Relaxed structures: TiMoH

Biaxial strain was applied to TiMoH in the (001) plane. Positive strain is tensile. Indices refer to the conventional cell of the ordered crystal (Amm2). The atoms and the rest of the lattice relaxed, so that the only stress is the imposed one.

TiMoH (Amm2), relaxed in PBEsol (VASP):
{"group": "Amm2", "cell": {"a": 4.132, "b": 3.383, "c": 4.872}, "sites": [["H", "2a", 0, 0, 0.0843], ["Mo", "2a", 0, 0, 0.7088], ["Ti", "2b", 0.5, 0, 0.2069]]}

TiMoH (Amm2), -0.8% biaxial strain in the (001) plane, relaxed in PBEsol (VASP):
{"group": "Amm2", "cell": {"a": 4.099, "b": 3.356, "c": 4.905}, "sites": [["H", "2a", 0, 0, 0.0821], ["Mo", "2a", 0, 0, 0.7099], ["Ti", "2b", 0.5, 0, 0.208]]}

TiMoH (Amm2), -1.6% biaxial strain in the (001) plane, relaxed in PBEsol (VASP):
{"group": "Amm2", "cell": {"a": 4.066, "b": 3.328, "c": 4.937}, "sites": [["H", "2a", 0, 0, 0.08], ["Mo", "2a", 0, 0, 0.7111], ["Ti", "2b", 0.5, 0, 0.209]]}

TiMoH (Amm2), -2.4% biaxial strain in the (001) plane, relaxed in PBEsol (VASP):
{"group": "Amm2", "cell": {"a": 4.033, "b": 3.301, "c": 4.969}, "sites": [["H", "2a", 0, 0, 0.0779], ["Mo", "2a", 0, 0, 0.7123], ["Ti", "2b", 0.5, 0, 0.2099]]}

TiMoH (Amm2), -2.4% biaxial strain in the (001) plane, other dimensions held, relaxed in PBEsol (VASP):
{"group": "Amm2", "cell": {"a": 4.033, "b": 3.301, "c": 4.873}, "sites": [["H", "2a", 0, 0, 0.0809], ["Mo", "2a", 0, 0, 0.7104], ["Ti", "2b", 0.5, 0, 0.2087]]}
